Trigonal Li2SbVO6 from first principles

This crystal was built from Li2TaNbO6 (R-3; itself made from LiNbO3 by substitution) by replacing Ta by Sb, then replacing Nb by V.

Method
Structure relaxed by PBEsol in the program Quantum ESPRESSO. Also run on that structure: G0W0@PBE (VASP). Relaxed separately: the machine-learned potential PET-MAD-S 1.6.

Computing times, on virtual CPUs of a shared server
Method | k-points | One run
PBEsol (Quantum ESPRESSO) | 6×6×6 | 3.2 min on 1 CPU
r2SCAN+rVV10 (VASP) | 6×6×6 | not given
HSE06 (VASP) | 4×4×4 | not given
G0W0@PBE (VASP) | 3×3×3 | not given
PET-MAD-S 1.6 | n/a | under 1 s on 1 CPU
One run is the wall time to compute the 10-atom cell from scratch, at fixed geometry with those k-points, plus any analysis of its bands, orbitals and charges, which differs between methods.

The G0W0@PBE k-mesh misses a band edge, which was reached by a step of 0.35 eV along the PBEsol bands. In PBEsol, the valence edge lies off the points of symmetry and was only roughly located, which at times puts the hole mass 10% or more off.

Structure
The crystal is trigonal (R-3). Its primitive cell in extended XYZ format, in Å:
10
Lattice="2.5036 -4.5018 -1.4454 0 -4.5018 2.8909 -2.5036 -4.5018 -1.4454" pbc="T T T"
Li 0 -3.849 0
Li 0 -9.657 0
O 0.967 -5.555 -1.264
O 0.611 -5.555 1.47
O -0.967 -7.95 1.264
O 1.578 -7.95 0.205
O -0.611 -7.95 -1.47
O -1.578 -5.555 -0.205
V 0 0 0
Sb 0 -6.753 0

Properties
Property | Method and value
Band gap (eV) | PBEsol gives 1.71, G0W0@PBE gives 2.92
Formation energy (eV/atom) | PBEsol gives −1.975
Volume per atom (Å³) | PBEsol gives 9.77, PET-MAD-S 1.6 gives 9.69
Bulk modulus (GPa) | PBEsol gives 156, PET-MAD-S 1.6 gives 163
Harmonic-mean electron mass (m_e) | PBEsol gives 1.196
Harmonic-mean hole mass (m_e) | PBEsol gives 1.84

In PBEsol the gap is indirect; the valence edge is mainly O p; the conduction edge is mainly V d and O p.

Stability
At 0 K, PBEsol finds no imaginary vibration at the zone centre.